Relaxed structures: CoIrSi4

Films of CoIrSi4 with (101) faces were cut to different thicknesses. Each has the bulk's composition, and bare surfaces. Indices refer to the conventional cell of the ordered crystal (P4/mmm). On the cubic axes of the simpler crystal in which Co and Ir aren't told apart, (101) is of the type {111}. The in-plane lattice was held at the bulk's, and all atoms relaxed.

The (101) surface of CoIrSi4 (P4/mmm), 6.4 Å film, relaxed in PBE (VASP):
12
Lattice="6.9171 0 0 0 3.8444 0 0 0 17.9338" pbc="T T F"
Si 0.323 0 6.73
Si 3.496 1.922 6.67
Ir 4.846 0 7.331
Co 1.376 1.922 7.428
Si 2.482 0 8.171
Si 6.114 1.922 8.22
Si 1.298 1.922 9.714
Si 4.929 0 9.763
Co 6.036 1.922 10.506
Ir 2.566 0 10.603
Si 0.172 0 11.204
Si 3.916 1.922 11.264

The (101) surface of CoIrSi4 (P4/mmm), 9.6 Å film, relaxed in PBE (VASP):
18
Lattice="6.9171 0 0 0 3.8444 0 0 0 21.1298" pbc="T T F"
Si 3.487 1.922 6.634
Si 0.288 0 6.695
Ir 4.834 0 7.34
Co 1.341 1.922 7.38
Si 2.451 0 8.095
Si 6.101 1.922 8.249
Si 1.334 1.922 9.677
Si 5.015 0 9.77
Ir 2.635 0 10.565
Co 6.094 1.922 10.565
Si 0.255 0 11.36
Si 3.936 1.922 11.453
Si 6.087 1.922 12.881
Si 2.82 0 13.035
Co 3.93 1.922 13.75
Ir 0.437 0 13.789
Si 4.982 0 14.435
Si 1.784 1.922 14.496

The (101) surface of CoIrSi4 (P4/mmm), 12.8 Å film, relaxed in PBE (VASP):
24
Lattice="6.9171 0 0 0 3.8444 0 0 0 24.3257" pbc="T T F"
Si 3.387 1.922 6.712
Si 0.207 0 6.783
Ir 4.712 0 7.403
Co 1.276 1.922 7.502
Si 6 1.922 8.22
Si 2.365 0 8.25
Si 4.715 0 9.803
Si 1.188 1.922 9.763
Co 5.871 1.922 10.509
Ir 2.407 0 10.829
Si 6.912 0 11.152
Si 3.845 1.922 11.494
Si 6.201 1.922 12.832
Si 3.134 0 13.174
Ir 0.722 0 13.497
Co 4.175 1.922 13.817
Si 5.331 0 14.523
Si 1.941 1.922 14.563
Si 0.764 0 16.075
Si 4.047 1.922 16.106
Co 1.853 1.922 16.824
Ir 5.335 0 16.923
Si 2.922 0 17.542
Si 6.659 1.922 17.614
